Relaxed structures: CSi3

In CSi3, one Si atom in 24 (next to 2 C) was replaced by Al, P or Co. All runs used one cell of 32 atoms, in which the atoms and the lattice relaxed.

Al substituting for Si (next to 2 C) in CSi3 (P-4m2), 1 in 24, relaxed in PBEsol (Quantum ESPRESSO):
{"group": "Fmm2", "cell": {"a": 12.621, "b": 14.107, "c": 10.284}, "sites": [["Al", "4a", 0, 0, 0.3231], ["C", "8c", 0, 0.1254, 0.8632], ["C", "8c", 0, 0.1377, 0.3835], ["C", "16e", 0.2476, 0.1239, 0.3706], ["Si", "4a", 0, 0, 0.7718], ["Si", "8b", 0.25, 0.25, 0.2891], ["Si", "8c", 0, 0.2493, 0.7795], ["Si", "8d", 0.0983, 0, 0.1078], ["Si", "8d", 0.137, 0, 0.6217], ["Si", "8d", 0.2274, 0, 0.2805], ["Si", "16e", 0.1244, 0.1243, 0.9683], ["Si", "16e", 0.1267, 0.1269, 0.4818], ["Si", "16e", 0.1304, 0.2456, 0.1179]]}

P substituting for Si (next to 2 C) in CSi3 (P-4m2), 1 in 24, relaxed in PBEsol (Quantum ESPRESSO):
{"group": "Fmm2", "cell": {"a": 13.623, "b": 13.702, "c": 9.942}, "sites": [["C", "8c", 0, 0.12, 0.3713], ["C", "8c", 0, 0.1254, 0.8755], ["C", "16e", 0.2491, 0.1248, 0.8759], ["P", "4a", 0, 0, 0.2699], ["Si", "4a", 0, 0, 0.7757], ["Si", "8b", 0.25, 0.25, 0.2753], ["Si", "8c", 0, 0.2495, 0.2747], ["Si", "8d", 0.1256, 0, 0.1269], ["Si", "8d", 0.1258, 0, 0.6251], ["Si", "8d", 0.2498, 0, 0.7777], ["Si", "16e", 0.1238, 0.1258, 0.9759], ["Si", "16e", 0.1245, 0.2491, 0.6241], ["Si", "16e", 0.1257, 0.1238, 0.4744]]}

Co substituting for Si (next to 2 C) in CSi3 (P-4m2), 1 in 24, relaxed in PBEsol (Quantum ESPRESSO):
{"group": "Fmm2", "cell": {"a": 12.737, "b": 13.495, "c": 10.431}, "sites": [["C", "8c", 0, 0.1218, 0.8676], ["C", "8c", 0, 0.1392, 0.379], ["C", "16e", 0.2492, 0.1235, 0.3728], ["Co", "4a", 0, 0, 0.3147], ["Si", "4a", 0, 0, 0.7679], ["Si", "8b", 0.25, 0.25, 0.2836], ["Si", "8c", 0, 0.2465, 0.7777], ["Si", "8d", 0.0917, 0, 0.1292], ["Si", "8d", 0.1376, 0, 0.625], ["Si", "8d", 0.2273, 0, 0.2769], ["Si", "16e", 0.1231, 0.1224, 0.4725], ["Si", "16e", 0.1243, 0.1179, 0.9718], ["Si", "16e", 0.129, 0.2477, 0.1176]]}
